Relaxed structures: GaAl2As3

Biaxial strain was applied to GaAl2As3 in the (11-20) plane. Positive strain is tensile. Indices refer to the conventional cell of the ordered crystal (P3m1). On the cubic axes of the simpler crystal in which Al and Ga aren't told apart, (11-20) is of the type {110}. The atoms and the rest of the lattice relaxed, so that the only stress is the imposed one.

GaAl2As3 (P3m1), -2% biaxial strain in the (11-20) plane, relaxed in r2SCAN (VASP):
{"group": "Cm", "cell": {"a": 6.812, "b": 4.062, "c": 19.25, "beta": 90.0}, "sites": [["Al", "2a", 0.1648, 0.5, 0.334], ["Al", "2a", 0.3316, 0, 0.6674], ["Al", "2a", 0.3317, 0, 0.1671], ["Al", "2a", 0.4984, 0.5, 0.0005], ["As", "2a", 0.0016, 0, 0.3744], ["As", "2a", 0.0019, 0, 0.8747], ["As", "2a", 0.1684, 0.5, 0.7075], ["As", "2a", 0.1685, 0.5, 0.208], ["As", "2a", 0.3344, 0, 0.5416], ["As", "2a", 0.3352, 0, 0.0411], ["Ga", "2a", 0.1655, 0.5, 0.8334], ["Ga", "2a", 0.4979, 0.5, 0.5003]]}

GaAl2As3 (P3m1), -2% biaxial strain in the (11-20) plane, relaxed in PBEsol (GPAW):
{"group": "Cm", "cell": {"a": 6.828, "b": 4.077, "c": 19.289, "beta": 90.0}, "sites": [["Al", "2a", 0.1648, 0.5, 0.3339], ["Al", "2a", 0.3314, 0, 0.6674], ["Al", "2a", 0.3316, 0, 0.1672], ["Al", "2a", 0.4981, 0.5, 0.0007], ["As", "2a", 0.0016, 0, 0.875], ["As", "2a", 0.0019, 0, 0.374], ["As", "2a", 0.1685, 0.5, 0.7074], ["As", "2a", 0.1687, 0.5, 0.2078], ["As", "2a", 0.335, 0, 0.5416], ["As", "2a", 0.3352, 0, 0.0411], ["Ga", "2a", 0.1648, 0.5, 0.8337], ["Ga", "2a", 0.4982, 0.5, 0.5002]]}

GaAl2As3 (P3m1), -1% biaxial strain in the (11-20) plane, relaxed in r2SCAN (VASP):
{"group": "Cm", "cell": {"a": 6.881, "b": 4.036, "c": 19.446, "beta": 90.0}, "sites": [["Al", "2a", 0.1658, 0.5, 0.3339], ["Al", "2a", 0.3326, 0, 0.6672], ["Al", "2a", 0.3328, 0, 0.1669], ["Al", "2a", 0.4996, 0.5, 0.0002], ["As", "2a", 0.0007, 0, 0.3746], ["As", "2a", 0.0009, 0, 0.8749], ["As", "2a", 0.1676, 0.5, 0.7078], ["As", "2a", 0.1677, 0.5, 0.2082], ["As", "2a", 0.3333, 0, 0.5417], ["As", "2a", 0.3345, 0, 0.0414], ["Ga", "2a", 0.1661, 0.5, 0.8332], ["Ga", "2a", 0.4985, 0.5, 0.5001]]}

GaAl2As3 (P3m1), -1% biaxial strain in the (11-20) plane, relaxed in PBEsol (GPAW):
{"group": "Cm", "cell": {"a": 6.897, "b": 4.049, "c": 19.486, "beta": 90.0}, "sites": [["Al", "2a", 0.1658, 0.5, 0.3336], ["Al", "2a", 0.3324, 0, 0.6672], ["Al", "2a", 0.3325, 0, 0.1669], ["Al", "2a", 0.4991, 0.5, 0.0005], ["As", "2a", 0.0008, 0, 0.8751], ["As", "2a", 0.0009, 0, 0.3743], ["As", "2a", 0.1675, 0.5, 0.7077], ["As", "2a", 0.1676, 0.5, 0.2081], ["As", "2a", 0.3341, 0, 0.5418], ["As", "2a", 0.3342, 0, 0.0414], ["Ga", "2a", 0.1658, 0.5, 0.8334], ["Ga", "2a", 0.4992, 0.5, 0.5]]}

GaAl2As3 (P3m1), +1% biaxial strain in the (11-20) plane, relaxed in r2SCAN (VASP):
{"group": "Cm", "cell": {"a": 7.02, "b": 3.992, "c": 19.839, "beta": 90.0}, "sites": [["Al", "2a", 0.1658, 0.5, 0.8334], ["Al", "2a", 0.166, 0.5, 0.3332], ["Al", "2a", 0.3327, 0, 0.6665], ["Al", "2a", 0.4991, 0.5, 0.0001], ["As", "2a", 0.0005, 0, 0.1248], ["As", "2a", 0.0008, 0, 0.625], ["As", "2a", 0.1671, 0.5, 0.9582], ["As", "2a", 0.1677, 0.5, 0.458], ["As", "2a", 0.3339, 0, 0.7914], ["As", "2a", 0.334, 0, 0.2918], ["Ga", "2a", 0.3326, 0, 0.1671], ["Ga", "2a", 0.4998, 0.5, 0.5003]]}

GaAl2As3 (P3m1), +1% biaxial strain in the (11-20) plane, relaxed in PBEsol (GPAW):
{"group": "Cm", "cell": {"a": 7.037, "b": 3.999, "c": 19.879, "beta": 90.0}, "sites": [["Al", "2a", 0.1659, 0.5, 0.3333], ["Al", "2a", 0.1659, 0.5, 0.8335], ["Al", "2a", 0.3326, 0, 0.6667], ["Al", "2a", 0.4992, 0.5, 0], ["As", "2a", 0.0007, 0, 0.1246], ["As", "2a", 0.0008, 0, 0.6252], ["As", "2a", 0.1674, 0.5, 0.4579], ["As", "2a", 0.1674, 0.5, 0.9582], ["As", "2a", 0.3341, 0, 0.2918], ["As", "2a", 0.3341, 0, 0.7915], ["Ga", "2a", 0.3326, 0, 0.167], ["Ga", "2a", 0.4993, 0.5, 0.5004]]}

GaAl2As3 (P3m1), +2% biaxial strain in the (11-20) plane, relaxed in r2SCAN (VASP):
{"group": "Cm", "cell": {"a": 7.09, "b": 3.973, "c": 20.035, "beta": 90.0}, "sites": [["Al", "2a", 0.1652, 0.5, 0.8336], ["Al", "2a", 0.1654, 0.5, 0.3334], ["Al", "2a", 0.3324, 0, 0.6667], ["Al", "2a", 0.4982, 0.5, 0.0003], ["As", "2a", 0.0004, 0, 0.1247], ["As", "2a", 0.0016, 0, 0.6248], ["As", "2a", 0.1674, 0.5, 0.9581], ["As", "2a", 0.1688, 0.5, 0.4578], ["As", "2a", 0.3345, 0, 0.7913], ["As", "2a", 0.3346, 0, 0.2917], ["Ga", "2a", 0.0001, 0, 0.5004], ["Ga", "2a", 0.3315, 0, 0.1673]]}

GaAl2As3 (P3m1), +2% biaxial strain in the (11-20) plane, relaxed in PBEsol (GPAW):
{"group": "Cm", "cell": {"a": 7.106, "b": 3.977, "c": 20.076, "beta": 90.0}, "sites": [["Al", "2a", 0.1652, 0.5, 0.3334], ["Al", "2a", 0.1653, 0.5, 0.8336], ["Al", "2a", 0.332, 0, 0.6669], ["Al", "2a", 0.4985, 0.5, 0.0002], ["As", "2a", 0.0012, 0, 0.1244], ["As", "2a", 0.0015, 0, 0.625], ["As", "2a", 0.168, 0.5, 0.4578], ["As", "2a", 0.168, 0.5, 0.958], ["As", "2a", 0.3347, 0, 0.2917], ["As", "2a", 0.3348, 0, 0.7913], ["Ga", "2a", 0.3319, 0, 0.1672], ["Ga", "2a", 0.4987, 0.5, 0.5006]]}

GaAl2As3 (P3m1), +2% biaxial strain in the (11-20) plane, other dimensions held, relaxed in r2SCAN (VASP):
{"group": "Cm", "cell": {"a": 7.09, "b": 4.013, "c": 20.035, "beta": 90.0}, "sites": [["Al", "2a", 0.1658, 0.5, 0.8335], ["Al", "2a", 0.1658, 0.5, 0.3333], ["Al", "2a", 0.3329, 0, 0.6666], ["Al", "2a", 0.4987, 0.5, 0.0001], ["As", "2a", 0.0013, 0, 0.625], ["As", "2a", 0.167, 0.5, 0.9582], ["As", "2a", 0.1684, 0.5, 0.4579], ["As", "2a", 0.3341, 0, 0.2918], ["As", "2a", 0.3342, 0, 0.7914], ["As", "2a", 0.4998, 0.5, 0.1247], ["Ga", "2a", 0.0005, 0, 0.5003], ["Ga", "2a", 0.3316, 0, 0.1672]]}

GaAl2As3 (P3m1), +2% biaxial strain in the (11-20) plane, other dimensions held, relaxed in PBEsol (GPAW):
{"group": "Cm", "cell": {"a": 7.106, "b": 4.022, "c": 20.076, "beta": 90.0}, "sites": [["Al", "2a", 0.1658, 0.5, 0.3333], ["Al", "2a", 0.1658, 0.5, 0.8335], ["Al", "2a", 0.3325, 0, 0.6667], ["Al", "2a", 0.4991, 0.5, 0], ["As", "2a", 0.0008, 0, 0.1245], ["As", "2a", 0.0009, 0, 0.6252], ["As", "2a", 0.1675, 0.5, 0.4579], ["As", "2a", 0.1675, 0.5, 0.9581], ["As", "2a", 0.3342, 0, 0.2918], ["As", "2a", 0.3342, 0, 0.7915], ["Ga", "2a", 0.3325, 0, 0.167], ["Ga", "2a", 0.4992, 0.5, 0.5004]]}
